Lu6WS12 (R-3)

Lu6WS12 was modelled from Sc6TeO12 (R-3) by replacing O by S, then replacing Sc by Lu, then replacing Te by W.

r2SCAN: meta-GGA DFT (our DFT code), gave the structure
HSE06: hybrid DFT (VASP), at the r2SCAN geometry

Computing times, on virtual CPUs of a shared Intel Xeon server
Method | k-points | One run
r2SCAN (our DFT code) | 4×4×4 | 2.1 min on 2 CPUs
r2SCAN (GPAW) | 4×4×4 | not given
MS1 (VASP) | 4×4×4 | not given
r2SCAN+SOC (our DFT code) | 4×4×4 | 2.6 min on 6 CPUs
HSE06 (VASP) | 4×4×4 | not given
One run is the wall time to compute the 19-atom cell from scratch, at fixed geometry with those k-points, plus any analysis of its bands, orbitals and charges, which differs between methods. HSE06 (VASP) takes its exact exchange from every second k-point along each axis.

A machine-learned potential finds that this structure, once disturbed, distorts and gains at least 13 meV per atom. Spin-orbit coupling is left out of the properties listed below, though the crystal holds W. The formation energy's elemental references include the S8 molecule.

Property | Method and value
Band gap (eV) | r2SCAN gives 0.81, HSE06 gives 1.26
Formation energy (eV/atom) | r2SCAN gives −1.852
Volume per atom (Å³) | r2SCAN gives 22.19

In r2SCAN the gap is indirect; the valence edge is mainly S p; the conduction edge is mainly W d. PBEsol in our DFT code disagrees on the band gap, giving 0.46 eV.

At 0 K, PBEsol in our DFT code finds it unstable, with imaginary vibration at the zone centre (down to 75i cm⁻¹).

The crystal is trigonal (R-3). Its primitive cell in fractional coordinates:
a, b, c = 7.601, 7.601, 7.601 Å; α, β, γ = 98.86°, 98.86°, 98.86°
S 0.5799 0.8233 0.4199
S 0.4201 0.1767 0.5801
S 0.8233 0.4199 0.5799
S 0.1767 0.5801 0.4201
S 0.4199 0.5799 0.8233
S 0.5801 0.4201 0.1767
S 0.0807 0.3108 0.975
S 0.9193 0.6892 0.025
S 0.3108 0.975 0.0807
S 0.6892 0.025 0.9193
S 0.975 0.0807 0.3108
S 0.025 0.9193 0.6892
Lu 0.3219 0.6311 0.1416
Lu 0.6781 0.3689 0.8584
Lu 0.6311 0.1416 0.3219
Lu 0.3689 0.8584 0.6781
Lu 0.1416 0.3219 0.6311
Lu 0.8584 0.6781 0.3689
W 0 0 0